Relaxed structures: Sn6Ge5Si

One point defect at a time was put into Sn6Ge5Si: Ge vacancy (site 1 of 5); Ge vacancy (site 2 of 5); Sn vacancy (site 6 of 6). The perfect cell has 36 atoms. Its lattice was held, and the atoms relaxed.

A neutral Ge vacancy (site 1 of 5) in Sn6Ge5Si (P3m1), 36-atom cell, relaxed in r2SCAN:
{"group": "P31m", "cell": {"a": 7.458, "c": 21.421}, "sites": [["Ge", "1a", 0, 0, 0.6942], ["Ge", "1a", 0, 0, 0.8102], ["Ge", "2b", "1/3", "2/3", 0.3611], ["Ge", "2b", "1/3", "2/3", 0.6875], ["Ge", "2b", "1/3", "2/3", 0.8056], ["Ge", "3c", 0, 0.3265, 0.6537], ["Ge", "3c", 0, 0.3347, 0.8424], ["Si", "3c", 0, 0.3327, 0.1974], ["Sn", "1a", 0, 0, 0.0234], ["Sn", "1a", 0, 0, 0.1566], ["Sn", "1a", 0, 0, 0.39], ["Sn", "2b", "1/3", "2/3", 0.0246], ["Sn", "2b", "1/3", "2/3", 0.1576], ["Sn", "2b", "1/3", "2/3", 0.4853], ["Sn", "3c", 0, 0.2575, 0.528], ["Sn", "3c", 0, 0.3289, 0.3205], ["Sn", "3c", 0, 0.3348, 0.967]]}

A neutral Ge vacancy (site 1 of 5) in Sn6Ge5Si (P3m1), 36-atom cell, relaxed in PBEsol:
{"group": "P31m", "cell": {"a": 7.424, "c": 21.363}, "sites": [["Ge", "1a", 0, 0, 0.6934], ["Ge", "1a", 0, 0, 0.8099], ["Ge", "2b", "1/3", "2/3", 0.3618], ["Ge", "2b", "1/3", "2/3", 0.6862], ["Ge", "2b", "1/3", "2/3", 0.8046], ["Ge", "3c", 0, 0.3266, 0.6527], ["Ge", "3c", 0, 0.3352, 0.8414], ["Si", "3c", 0, 0.3315, 0.1983], ["Sn", "1a", 0, 0, 0.0231], ["Sn", "1a", 0, 0, 0.1562], ["Sn", "1a", 0, 0, 0.3947], ["Sn", "2b", "1/3", "2/3", 0.0257], ["Sn", "2b", "1/3", "2/3", 0.1588], ["Sn", "2b", "1/3", "2/3", 0.4861], ["Sn", "3c", 0, 0.2543, 0.5269], ["Sn", "3c", 0, 0.325, 0.3215], ["Sn", "3c", 0, 0.3359, 0.9663]]}

A neutral Ge vacancy (site 2 of 5) in Sn6Ge5Si (P3m1), 36-atom cell, relaxed in r2SCAN:
{"group": "P31m", "cell": {"a": 7.458, "c": 21.421}, "sites": [["Ge", "1a", 0, 0, 0.8344], ["Ge", "2b", "1/3", "2/3", 0.6491], ["Ge", "2b", "1/3", "2/3", 0.835], ["Ge", "3c", 0, 0.6568, 0.6822], ["Ge", "3c", 0, 0.6651, 0.7995], ["Ge", "3c", 0, 0.6749, 0.3579], ["Si", "1a", 0, 0, 0.1861], ["Si", "2b", "1/3", "2/3", 0.1926], ["Sn", "1a", 0, 0, 0.3078], ["Sn", "1a", 0, 0, 0.6307], ["Sn", "1a", 0, 0, 0.9597], ["Sn", "2b", "1/3", "2/3", 0.3171], ["Sn", "2b", "1/3", "2/3", 0.5238], ["Sn", "2b", "1/3", "2/3", 0.9595], ["Sn", "3c", 0, 0.6636, 0.1503], ["Sn", "3c", 0, 0.6658, 0.0171], ["Sn", "3c", 0, 0.7446, 0.4825]]}

A neutral Ge vacancy (site 2 of 5) in Sn6Ge5Si (P3m1), 36-atom cell, relaxed in PBEsol:
{"group": "P31m", "cell": {"a": 7.424, "c": 21.363}, "sites": [["Ge", "1a", 0, 0, 0.8337], ["Ge", "2b", "1/3", "2/3", 0.6483], ["Ge", "2b", "1/3", "2/3", 0.8337], ["Ge", "3c", 0, 0.6584, 0.6808], ["Ge", "3c", 0, 0.666, 0.7985], ["Ge", "3c", 0, 0.6755, 0.3596], ["Si", "1a", 0, 0, 0.1864], ["Si", "2b", "1/3", "2/3", 0.1938], ["Sn", "1a", 0, 0, 0.3082], ["Sn", "1a", 0, 0, 0.6271], ["Sn", "1a", 0, 0, 0.9594], ["Sn", "2b", "1/3", "2/3", 0.3184], ["Sn", "2b", "1/3", "2/3", 0.5229], ["Sn", "2b", "1/3", "2/3", 0.9585], ["Sn", "3c", 0, 0.6629, 0.1509], ["Sn", "3c", 0, 0.6652, 0.0175], ["Sn", "3c", 0, 0.7486, 0.4844]]}

A neutral Sn vacancy (site 6 of 6) in Sn6Ge5Si (P3m1), 36-atom cell, relaxed in r2SCAN:
{"group": "P31m", "cell": {"a": 7.458, "c": 21.421}, "sites": [["Ge", "1a", 0, 0, 0.6588], ["Ge", "1a", 0, 0, 0.8594], ["Ge", "2b", "1/3", "2/3", 0.6595], ["Ge", "2b", "1/3", "2/3", 0.8444], ["Ge", "3c", 0, 0.6638, 0.3532], ["Ge", "3c", 0, 0.667, 0.6948], ["Ge", "3c", 0, 0.6718, 0.8126], ["Si", "1a", 0, 0, 0.1917], ["Si", "2b", "1/3", "2/3", 0.1838], ["Sn", "1a", 0, 0, 0.3131], ["Sn", "1a", 0, 0, 0.5337], ["Sn", "2b", "1/3", "2/3", 0.3075], ["Sn", "2b", "1/3", "2/3", 0.535], ["Sn", "2b", "1/3", "2/3", 0.9698], ["Sn", "3c", 0, 0.6651, 0.4769], ["Sn", "3c", 0, 0.6739, 0.1451], ["Sn", "3c", 0, 0.7461, 0.0108]]}

A neutral Sn vacancy (site 6 of 6) in Sn6Ge5Si (P3m1), 36-atom cell, relaxed in PBEsol:
{"group": "P31m", "cell": {"a": 7.424, "c": 21.363}, "sites": [["Ge", "1a", 0, 0, 0.6595], ["Ge", "1a", 0, 0, 0.8643], ["Ge", "2b", "1/3", "2/3", 0.6614], ["Ge", "2b", "1/3", "2/3", 0.8451], ["Ge", "3c", 0, 0.663, 0.3524], ["Ge", "3c", 0, 0.6679, 0.6963], ["Ge", "3c", 0, 0.6735, 0.8146], ["Si", "1a", 0, 0, 0.1905], ["Si", "2b", "1/3", "2/3", 0.1818], ["Sn", "1a", 0, 0, 0.3123], ["Sn", "1a", 0, 0, 0.5341], ["Sn", "2b", "1/3", "2/3", 0.3056], ["Sn", "2b", "1/3", "2/3", 0.5364], ["Sn", "2b", "1/3", "2/3", 0.9706], ["Sn", "3c", 0, 0.6642, 0.4764], ["Sn", "3c", 0, 0.6744, 0.1431], ["Sn", "3c", 0, 0.7501, 0.0087]]}
